CrTa4NbB6 (P2/m)

This crystal was derived from CrTa4NbC6 (P2/m; itself made from TaC by substitution) by replacing C by B.

Method
Structure relaxed by r2SCAN in our DFT code. Relaxed separately: the hybrid HSE06 (our DFT code) and PBEsol (our DFT code).

Computing times, on virtual CPUs of a shared AMD EPYC server
Method | k-points | One run
r2SCAN (our DFT code) | 6×10×4 | 70 s on 1 CPU
PBEsol (our DFT code) | 6×10×4 | 46 s on 1 CPU
MS1 (VASP) | 6×10×4 | not given
r2SCAN+rVV10 (our DFT code) | 6×10×4 | 57 s on 1 CPU
HSE06 (our DFT code) | 6×10×4 | 80 s on 4 CPUs
HISS (our DFT code) | 6×10×4 | 88 s on 4 CPUs
PBEsol+DMFT (w2dynamics) | 12×6×4 | not given
One run is the wall time to compute the 12-atom cell from scratch, at fixed geometry with those k-points, plus any analysis of its bands, orbitals and charges, which differs between methods. DMFT's k-points and times are for primitive cells, which can have fewer atoms, and one run covers its bands and all the iterations of its loop.

The properties listed below are for a state with no moment on Cr. HSE06 tends to make a metal's bands too wide and its moments too large, so a GGA is often nearer to measurement. The density of states is a broadened average over interpolated bands, and can be 20% or more from the value at the Fermi level itself.

Structure
{"space_group": "P2/m (No. 10)", "abc_angstrom": [5.532, 3.203, 7.834], "angles": [90, 90.16, 90], "sites": [["B", "2m", 0.3224, 0, 0.3403], ["B", "2n", 0.1548, 0.5, 0.6537], ["B", "1e", 0.5, 0.5, 0], ["B", "1a", 0, 0, 0], ["Cr", "1c", 0, 0, 0.5], ["Nb", "1h", 0.5, 0.5, 0.5], ["Ta", "2m", 0.6681, 0, 0.1729], ["Ta", "2n", 0.1662, 0.5, 0.1685]]}

Stability
At 0 K, PBEsol finds no imaginary vibration at the zone centre.

Properties
Property | r2SCAN | HSE06 | PBEsol
Formation energy (eV/atom) | −0.531 | −0.507 | −0.528
Volume per atom (Å³) | 11.57 | 11.45 | 11.38
Bulk modulus (GPa) | 256 | n/a | 261
Density of states within 0.4 eV of E_F (states/eV per atom) | 0.28 | 0.21 | 0.29
Shear modulus (GPa) | 167 | n/a | 168
Debye temperature from elasticity (K) | 564 | n/a | 564

It has no band gap in r2SCAN, and the states at the Fermi level are mainly Cr d, Ta d and B p. It has none in HSE06 or HISS either. Dynamical mean-field theory (PBEsol+DMFT in w2dynamics; U = 4.5 eV and J = 0.7 eV on Cr d; U = 3 eV and J = 0.48 eV on Nb d) describes the paramagnet at 600 K. Such results depend on U and J. The paramagnet is a Fermi liquid. It has a mass enhancement of 1.2 and no large unscreened d moment.